Relaxed structures: LaYMn2Ru2P4

In LaYMn2Ru2P4, every Ru atom was replaced by Fe, Co, Rh or Os. Each began in the structure of LaYMn2Ru2P4, and the atoms and the lattice relaxed within its symmetry.

LaYMn2Ru2P4 (C222), relaxed in vdW-DF3-opt2 (Quantum ESPRESSO):
{"group": "C222", "cell": {"a": 5.667, "b": 9.731, "c": 5.674}, "sites": [["La", "2c", 0, 0.5, 0.5], ["Mn", "4k", 0.25, 0.25, 0.2471], ["P", "4g", 0, 0.366, 0], ["P", "4h", 0, 0.138, 0.5], ["Ru", "4k", 0.25, 0.25, 0.7538], ["Y", "2a", 0, 0, 0]]}

LaYMn2Ru2P4 (C222), relaxed in HSE03 (our DFT code):
{"group": "C222", "cell": {"a": 5.663, "b": 9.67, "c": 5.668}, "sites": [["La", "2c", 0, 0.5, 0.5], ["Mn", "4k", 0.25, 0.25, 0.2476], ["P", "4g", 0, 0.3612, 0], ["P", "4h", 0, 0.1417, 0.5], ["Ru", "4k", 0.25, 0.25, 0.7531], ["Y", "2a", 0, 0, 0]]}

LaYMn2Fe2P4 (C222), relaxed in PBEsol (our DFT code):
{"group": "C222", "cell": {"a": 5.454, "b": 9.688, "c": 5.46}, "sites": [["Fe", "4k", 0.25, 0.25, 0.7532], ["La", "2c", 0, 0.5, 0.5], ["Mn", "4k", 0.25, 0.25, 0.2468], ["P", "4g", 0, 0.3605, 0], ["P", "4h", 0, 0.143, 0.5], ["Y", "2a", 0, 0, 0]]}

LaYMn2Rh2P4 (C222), relaxed in PBEsol (our DFT code):
{"group": "C222", "cell": {"a": 5.582, "b": 9.779, "c": 5.588}, "sites": [["La", "2c", 0, 0.5, 0.5], ["Mn", "4k", 0.25, 0.25, 0.2472], ["P", "4g", 0, 0.3717, 0], ["P", "4h", 0, 0.1334, 0.5], ["Rh", "4k", 0.25, 0.25, 0.7545], ["Y", "2a", 0, 0, 0]]}

LaYMn2Os2P4 (C222), relaxed in PBEsol (our DFT code):
{"group": "C222", "cell": {"a": 5.643, "b": 9.69, "c": 5.649}, "sites": [["La", "2c", 0, 0.5, 0.5], ["Mn", "4k", 0.25, 0.25, 0.2472], ["Os", "4k", 0.25, 0.25, 0.7541], ["P", "4g", 0, 0.3675, 0], ["P", "4h", 0, 0.1365, 0.5], ["Y", "2a", 0, 0, 0]]}

LaYMn2Os2P4 (C222), relaxed in vdW-DF3-opt2 (Quantum ESPRESSO):
{"group": "C222", "cell": {"a": 5.682, "b": 9.76, "c": 5.689}, "sites": [["La", "2c", 0, 0.5, 0.5], ["Mn", "4k", 0.25, 0.25, 0.2472], ["Os", "4k", 0.25, 0.25, 0.7542], ["P", "4g", 0, 0.3667, 0], ["P", "4h", 0, 0.1373, 0.5], ["Y", "2a", 0, 0, 0]]}

LaYMn2Os2P4 (C222), relaxed in HSE06 (our DFT code):
{"group": "C222", "cell": {"a": 5.684, "b": 9.682, "c": 5.689}, "sites": [["La", "2c", 0, 0.5, 0.5], ["Mn", "4k", 0.25, 0.25, 0.2479], ["Os", "4k", 0.25, 0.25, 0.7534], ["P", "4g", 0, 0.3618, 0], ["P", "4h", 0, 0.141, 0.5], ["Y", "2a", 0, 0, 0]]}

LaYMn2Os2P4 (C222), relaxed in HSE03 (our DFT code):
{"group": "C222", "cell": {"a": 5.684, "b": 9.7, "c": 5.689}, "sites": [["La", "2c", 0, 0.5, 0.5], ["Mn", "4k", 0.25, 0.25, 0.2478], ["Os", "4k", 0.25, 0.25, 0.7534], ["P", "4g", 0, 0.3621, 0], ["P", "4h", 0, 0.1409, 0.5], ["Y", "2a", 0, 0, 0]]}
